Relaxed structures: Pb2SeTe

In Pb2SeTe, every Pb atom was replaced by Cd or Sn. Each began in the structure of Pb2SeTe, and the atoms and the lattice relaxed within its symmetry.

Sn2SeTe (R-3m), held on the lattice of Pb2SeTe, relaxed in PBE (VASP):
{"group": "R-3m", "cell": {"a": 4.519, "c": 22.142}, "sites": [["Se", "3a", 0, 0, 0], ["Sn", "6c", 0, 0, 0.2553], ["Te", "3b", 0, 0, 0.5]]}
